Relaxed structures: HfSiTe4

Films of HfSiTe4 with (110) faces were cut to different thicknesses. Each has the bulk's composition, and bare surfaces. Indices refer to the conventional cell of the ordered crystal (Cmc21). The in-plane lattice was held at the bulk's, and all atoms relaxed.

HfSiTe4 (Cmc21), relaxed in PBE (GPAW):
{"group": "Cmc2_1", "cell": {"a": 3.989, "b": 16.881, "c": 10.933}, "sites": [["Hf", "4a", 0, 0.3414, 0.2254], ["Si", "4a", 0, 0.2317, 0.0363], ["Te", "4a", 0, 0.0311, 0.7596], ["Te", "4a", 0, 0.1089, 0.5371], ["Te", "4a", 0, 0.2775, 0.8058], ["Te", "4a", 0, 0.3695, 0.5037]]}

The (110) surface of HfSiTe4 (Cmc21), 3.8 Å film, relaxed in PBE (GPAW):
12
Lattice="10.9327 0 0 0 8.6715 0 0 0 15.8843" pbc="T T F"
Te 6.425 3.645 5.752
Te 0.896 2.365 6.024
Te 10.67 5.786 6.841
Hf 8.102 4.497 7.754
Si 5.104 3.198 7.882
Te 8.513 7.214 7.912
Si 10.57 3.37 8.003
Te 3.046 8.025 7.972
Hf 2.636 2.071 8.13
Te 5.204 0.782 9.043
Te 6.363 4.203 9.861
Te 0.958 2.923 10.132

The (110) surface of HfSiTe4 (Cmc21), 7.6 Å film, relaxed in PBE (GPAW):
24
Lattice="10.9327 0 0 0 8.6715 0 0 0 19.6924" pbc="T T F"
Te 0.165 1.981 6.146
Te 7.543 3.187 6.592
Hf 2.692 1.872 7.207
Si 5.141 3.146 7.296
Te 10.627 6.06 7.305
Te 8.209 7.217 7.754
Te 2.332 7.915 8.154
Te 5.001 0.563 8.443
Si 10.661 2.796 8.609
Hf 8.493 4.663 8.994
Te 2.185 3.497 9.329
Te 5.437 4.783 9.284
Te 10.904 0.733 10.408
Te 7.652 2.019 10.364
Hf 3.027 0.853 10.699
Si 5.194 2.72 11.083
Te 10.468 4.953 11.249
Te 7.798 6.273 11.538
Te 2.742 6.97 11.938
Si 10.608 2.37 12.396
Te 5.16 8.128 12.388
Hf 8.158 3.644 12.485
Te 2.077 2.33 13.101
Te 5.632 3.535 13.546

The (110) surface of HfSiTe4 (Cmc21), 11.4 Å film, relaxed in PBE (GPAW):
36
Lattice="10.9327 0 0 0 8.6715 0 0 0 23.5006" pbc="T T F"
Te 0.153 1.809 6.118
Te 7.585 3.033 6.589
Hf 2.702 1.766 7.137
Si 5.166 3.061 7.233
Te 10.653 5.911 7.267
Te 8.256 7.066 7.756
Te 2.347 7.807 8.099
Te 5.048 0.552 8.405
Si 10.61 2.645 8.576
Hf 8.507 4.492 9.012
Te 2.134 3.445 9.206
Te 5.45 4.722 9.217
Te 10.863 0.547 10.293
Hf 2.968 0.836 10.542
Te 7.653 2.063 10.609
Si 5.094 2.662 10.91
Te 10.465 4.914 11.196
Te 8.007 6.118 11.547
Te 2.541 7.018 11.954
Te 4.999 8.222 12.305
Si 10.56 1.803 12.59
Te 2.187 2.401 12.891
Hf 8.434 3.629 12.958
Te 5.397 3.917 13.208
Te 7.6 1.019 14.294
Te 10.916 8.414 14.284
Hf 3.041 8.644 14.488
Si 5.144 1.819 14.924
Te 10.514 3.913 15.096
Te 7.814 5.329 15.401
Te 2.789 6.069 15.745
Te 5.187 7.225 16.234
Si 10.633 1.404 16.268
Hf 8.168 2.699 16.364
Te 2.119 1.431 16.912
Te 5.62 2.655 17.382
